Computed properties of EuNi2In2 (C2/m)

This crystal was derived from SrNi2In2 (C2/m) by replacing Sr by Eu.

How was it computed?
The geometry is from PBEsol (our DFT code, 420 eV cutoff) under symmetry constraints. Single-point runs followed with LDA+U (VASP; U = 6 eV on Eu f). Values from the hybrid HSE06 (our DFT code) follow a separate relaxation.

Computing times, on virtual CPUs of a shared AMD EPYC server
Method | k-points | One run
PBEsol (our DFT code) | 9×9×7 | 1.7 min on 1 CPU
LDA+U (VASP) | 9×9×7 | not given
r2SCAN (our DFT code) | 9×9×7 | 2 min on 1 CPU
TASK (VASP) | 9×9×7 | not given
HSE06 (our DFT code) | 7×7×6 | 56 s on 8 CPUs
One run is the wall time to compute the 5-atom cell from scratch, at fixed geometry with those k-points, plus any analysis of its bands, orbitals and charges, which differs between methods.

PBEsol: Without U the 4f levels lie too near the Fermi level. HSE06: An open 4f shell can settle in one of several states, which need not be the lowest. LDA+U: An open 4f shell can settle in one of several states. HSE06 tends to make a metal's bands too wide and its moments too large, so a GGA is often nearer to measurement. Bulk EuNi2In2 was computed with parallel spins. At its relaxed geometry under PBEsol, the lower of two antiparallel starts ends within 15 meV per magnetic atom, so the true order is left open.

Where are the atoms?
The crystal is monoclinic (C2/m). Its primitive cell in POSCAR format:
EuNi2In2
1.0
5.0618 -2.0108 -0.0303
5.0618 2.0108 -0.0303
-1.2248 0 4.85
Ni Eu In
2 1 2
Direct
0.2678 0.2678 0.8812
0.7322 0.7322 0.1188
0 0 0
0.3492 0.3492 0.4225
0.6508 0.6508 0.5775

What does the calculation predict?
Property | Method and value
Formation energy (eV/atom) | PBEsol gives −0.333, HSE06 gives −0.301
Spin moment per atom (μB) | PBEsol gives 1.37, HSE06 gives 1.41, LDA+U gives 1.42
Volume per atom (Å³) | PBEsol gives 19.72, HSE06 gives 20.95
Bulk modulus (GPa) | PBEsol gives 77, HSE06 gives 62

It has no band gap in PBEsol, and the states at the Fermi level are mainly Eu f and Ni d. It has none in HSE06 either.

What is known of its stability?
At 0 K, PBEsol finds no imaginary vibration at the zone centre.